Computed properties of V2Mo (P63/mmc)

V2Mo was modelled from Fe2Mo (Cmcm) by replacing Fe by V.

How was it computed?
The geometry is from PBEsol (VASP, 500 eV cutoff) under symmetry constraints. Values from the machine-learned potential SevenNet-0 follow a separate relaxation.

Computing times, on virtual CPUs of a shared Intel Xeon server
Method | k-points | One run
PBEsol (VASP) | 8×8×4 | 2.1 min on 2 CPUs
SevenNet-0 | n/a | under 1 s on 1 CPU
One run is the wall time to compute the 12-atom cell from scratch, at fixed geometry with those k-points, plus any analysis of its bands, orbitals and charges, which differs between methods.

The density of states is a broadened average over interpolated bands, and can be 20% or more from the value at the Fermi level itself. A review of the runs doubts the density of states, as the average over energy may be far from the value at the Fermi level itself, and can even change the other way.

What does the calculation predict?
Property | PBEsol | SevenNet-0
Formation energy (eV/atom) | 0.033 | −0.037
Volume per atom (Å³) | 13.90 | 14.19
Bulk modulus (GPa) | n/a | 219
Density of states within 0.4 eV of E_F (states/eV per atom) | 1.01 | n/a

It has no band gap in PBEsol, and the states at the Fermi level are mainly V d and Mo d.

What is known of its stability?
At 0 K, SevenNet-0 finds no imaginary vibration in a supercell of 48 atoms. In PBEsol it is unstable against its elements.

Where are the atoms?
The crystal is hexagonal (P63/mmc). Its primitive cell in extended XYZ format, in Å:
12
Lattice="0 -4.2532 -2.4556 0 0 4.9112 -7.9834 0 0" pbc="T T T"
V -1.996 -1.446 0
V -1.996 -3.53 -1.204
V -1.996 -3.53 1.204
V -5.988 -2.808 2.456
V -5.988 -0.723 3.659
V -5.988 -0.723 1.252
V -3.992 0 0
V 0 0 0
Mo -7.505 -2.835 0
Mo -0.479 -1.418 2.456
Mo -3.513 -1.418 2.456
Mo -4.471 -2.835 0